Relaxed structures: PdO

In PdO, every Pd atom was replaced by Cu or Pt. Each began in the structure of PdO, and the atoms and the lattice relaxed within its symmetry.

PdO (P42/mmc), relaxed in LDA (ABINIT):
{"group": "P4_2/mmc", "cell": {"a": 3.0, "c": 5.294}, "sites": [["O", "2e", 0, 0, 0.25], ["Pd", "2c", 0, 0.5, 0]]}

PtO (P42/mmc), relaxed in LDA (ABINIT):
{"group": "P4_2/mmc", "cell": {"a": 3.072, "c": 5.216}, "sites": [["O", "2e", 0, 0, 0.25], ["Pt", "2c", 0, 0.5, 0]]}

CuO (P42/mmc), held on the lattice of PdO, relaxed in r2SCAN (VASP):
{"group": "P4_2/mmc", "cell": {"a": 3.056, "c": 5.371}, "sites": [["Cu", "2c", 0, 0.5, 0], ["O", "2e", 0, 0, 0.25]]}

CuO (P42/mmc), held on the lattice of PdO, relaxed in PBEsol (Quantum ESPRESSO):
{"group": "P4_2/mmc", "cell": {"a": 3.041, "c": 5.364}, "sites": [["Cu", "2c", 0, 0.5, 0], ["O", "2e", 0, 0, 0.25]]}

CuO (P42/mmc), held on the lattice of PdO, relaxed in LDA (ABINIT):
{"group": "P4_2/mmc", "cell": {"a": 3.0, "c": 5.292}, "sites": [["Cu", "2c", 0, 0.5, 0], ["O", "2e", 0, 0, 0.25]]}
